Sn2HfSSe5 (P3m1)

Sn2HfSSe5 was built from Sn2GeSSe5 (P3m1; itself made from SnSe2 by substitution) by replacing Ge by Si, then replacing Si by Hf.

Our DFT code relaxed the cell in r2SCAN+rVV10, with our DFT code's soft PAW datasets, plane waves to 500 eV, Gaussian smearing of 0.02 eV. That geometry also served for the hybrid HSE06 (our DFT code) and LAK (VASP). A copy was also relaxed with rVV10 (our DFT code).

Computing times, on virtual CPUs of a shared AMD EPYC server
Method | k-points | One run
r2SCAN+rVV10 (our DFT code) | 8×8×2 | 1.7 min on 1 CPU
r2SCAN+rVV10 (VASP) | 8×8×2 | not given
rVV10 (our DFT code) | 8×8×2 | 59 s on 1 CPU
LAK (VASP) | 8×8×2 | not given
mTASK (VASP) | 8×8×2 | not given
HISS (our DFT code) | 4×4×1 | 2.3 min on 1 CPU
HSE06 (our DFT code) | 4×4×1 | 2.1 min on 1 CPU
One run is the wall time to compute the 9-atom cell from scratch, at fixed geometry with those k-points, plus any analysis of its bands, orbitals and charges, which differs between methods. Semilocal runs correct the energies, forces and stresses of HISS (our DFT code) and HSE06 (our DFT code) for a coarse k-mesh, and a single run's time leaves them out.

The formation energy's elemental references include the S8 molecule. The HSE06 k-mesh is coarse, which can put its gap about 0.05 eV off.

The crystal is trigonal (P3m1). Its primitive cell in extended XYZ format, in Å:
9
Lattice="3.7785 0 0 -1.8892 3.2723 0 0 0 18.5904" pbc="T T T"
S 0 0 4.746
Hf 0 2.182 6.09
Se 1.889 1.091 1.654
Se 0 0 10.771
Se 1.889 1.091 7.661
Se 0 0 17.063
Se 1.889 1.091 13.952
Sn 0 2.182 0.064
Sn 0 2.182 12.361

Hf has 3 S at 2.56 and 3 Se at 2.69 Å; Sn has 6 Se at 2.70 Å.

Property | r2SCAN+rVV10 | HSE06 | rVV10 | LAK
Band gap (eV) | 0.90 | 1.27 | 0.40 | 1.21
Formation energy (eV/atom) | −0.860 | n/a | −0.684 | n/a
Volume per atom (Å³) | 25.54 | n/a | 26.24 | n/a
Harmonic-mean electron mass (m_e) | 0.403 | 0.394 | 0.405 | 0.439
Harmonic-mean hole mass (m_e) | 0.56 | 0.51 | 0.64 | 0.61

In r2SCAN+rVV10 the gap is indirect; the valence edge is mainly Se p; the conduction edge is mainly Se p and Sn s.